Relaxed structures: ScAgSn2Se4

One point defect at a time was put into ScAgSn2Se4: Sn-on-Sc antisite; Sn vacancy (site 1 of 2); Sc-on-Sn antisite (site 2 of 2). The perfect cell has 32 atoms. Its lattice was held, and the atoms relaxed.

A neutral Sn-on-Sc antisite in ScAgSn2Se4 (P2/m), 32-atom cell, relaxed in r2SCAN:
{"group": "C2/m", "cell": {"a": 14.183, "b": 16.301, "c": 8.267, "beta": 124.82}, "sites": [["Ag", "8j", 0.2459, 0.375, 0.9945], ["Sc", "2b", 0, 0.5, 0], ["Sc", "4g", 0, 0.2545, 0], ["Se", "4i", 0.2398, 0.5, 0.235], ["Se", "4i", 0.2497, 0.5, 0.7632], ["Se", "8j", 0.0012, 0.3779, 0.2267], ["Se", "8j", 0.0038, 0.1345, 0.7624], ["Se", "8j", 0.2366, 0.2514, 0.231], ["Sn", "2a", 0, 0, 0], ["Sn", "2c", 0, 0, 0.5], ["Sn", "2d", 0, 0.5, 0.5], ["Sn", "4h", 0, 0.2506, 0.5], ["Sn", "8j", 0.2495, 0.1249, 0.4991]]}

A neutral Sn-on-Sc antisite in ScAgSn2Se4 (P2/m), 32-atom cell, relaxed in PBEsol:
{"group": "C2/m", "cell": {"a": 13.974, "b": 16.084, "c": 8.15, "beta": 124.46}, "sites": [["Ag", "8j", 0.2414, 0.3748, 0.9923], ["Sc", "2b", 0, 0.5, 0], ["Sc", "4g", 0, 0.2546, 0], ["Se", "4i", 0.24, 0.5, 0.2307], ["Se", "4i", 0.2499, 0.5, 0.7669], ["Se", "8j", 0.0027, 0.3779, 0.2298], ["Se", "8j", 0.0074, 0.1343, 0.7668], ["Se", "8j", 0.2377, 0.2505, 0.2279], ["Sn", "2a", 0, 0, 0], ["Sn", "2c", 0, 0, 0.5], ["Sn", "2d", 0, 0.5, 0.5], ["Sn", "4h", 0, 0.2526, 0.5], ["Sn", "8j", 0.2461, 0.1249, 0.4952]]}

A neutral Sn vacancy (site 1 of 2) in ScAgSn2Se4 (P2/m), 32-atom cell, relaxed in r2SCAN:
{"group": "C2/m", "cell": {"a": 14.183, "b": 16.301, "c": 8.267, "beta": 124.82}, "sites": [["Ag", "8j", 0.2452, 0.376, 0.9946], ["Sc", "2a", 0, 0, 0], ["Sc", "2b", 0, 0.5, 0], ["Sc", "4g", 0, 0.2521, 0], ["Se", "4i", 0.2332, 0, 0.2301], ["Se", "4i", 0.2376, 0.5, 0.2309], ["Se", "8j", 0.0008, 0.1249, 0.7694], ["Se", "8j", 0.0015, 0.3732, 0.2269], ["Se", "8j", 0.2389, 0.248, 0.2333], ["Sn", "2c", 0, 0, 0.5], ["Sn", "4h", 0, 0.2607, 0.5], ["Sn", "8j", 0.2499, 0.1226, 0.4919]]}

A neutral Sn vacancy (site 1 of 2) in ScAgSn2Se4 (P2/m), 32-atom cell, relaxed in PBEsol:
{"group": "C2/m", "cell": {"a": 13.974, "b": 16.084, "c": 8.15, "beta": 124.46}, "sites": [["Ag", "8j", 0.245, 0.3756, 0.9935], ["Sc", "2a", 0, 0, 0], ["Sc", "2b", 0, 0.5, 0], ["Sc", "4g", 0, 0.2537, 0], ["Se", "4i", 0.2338, 0, 0.2239], ["Se", "4i", 0.2387, 0.5, 0.2295], ["Se", "8j", 0.0001, 0.3744, 0.7725], ["Se", "8j", 0.0017, 0.1256, 0.7697], ["Se", "8j", 0.2394, 0.2497, 0.2302], ["Sn", "2c", 0, 0, 0.5], ["Sn", "4h", 0, 0.2579, 0.5], ["Sn", "8j", 0.2491, 0.3773, 0.5064]]}

A neutral Sc-on-Sn antisite (site 2 of 2) in ScAgSn2Se4 (P2/m), 32-atom cell, relaxed in r2SCAN:
{"group": "C2/m", "cell": {"a": 14.183, "b": 16.301, "c": 8.267, "beta": 124.82}, "sites": [["Ag", "2a", 0, 0, 0], ["Ag", "2b", 0, 0.5, 0], ["Ag", "4g", 0, 0.2525, 0], ["Sc", "2c", 0, 0, 0.5], ["Sc", "8j", 0.2494, 0.3753, 0.0024], ["Se", "4i", 0.2335, 0, 0.7482], ["Se", "4i", 0.2444, 0, 0.222], ["Se", "8j", 0.0052, 0.1188, 0.7433], ["Se", "8j", 0.0186, 0.3773, 0.7817], ["Se", "8j", 0.2456, 0.2471, 0.2243], ["Sn", "2d", 0, 0.5, 0.5], ["Sn", "4h", 0, 0.2552, 0.5], ["Sn", "8j", 0.2442, 0.1247, 0.4938]]}

A neutral Sc-on-Sn antisite (site 2 of 2) in ScAgSn2Se4 (P2/m), 32-atom cell, relaxed in PBEsol:
{"group": "C2/m", "cell": {"a": 13.974, "b": 16.084, "c": 8.15, "beta": 124.46}, "sites": [["Ag", "2a", 0, 0, 0], ["Ag", "2b", 0, 0.5, 0], ["Ag", "4g", 0, 0.2457, 0], ["Sc", "2c", 0, 0, 0.5], ["Sc", "8j", 0.2475, 0.1243, 0.9951], ["Se", "4i", 0.2346, 0, 0.7488], ["Se", "4i", 0.2436, 0, 0.2223], ["Se", "8j", 0.006, 0.1188, 0.7476], ["Se", "8j", 0.0169, 0.3762, 0.7849], ["Se", "8j", 0.2447, 0.2477, 0.2238], ["Sn", "2d", 0, 0.5, 0.5], ["Sn", "4h", 0, 0.2531, 0.5], ["Sn", "8j", 0.2458, 0.3747, 0.4943]]}
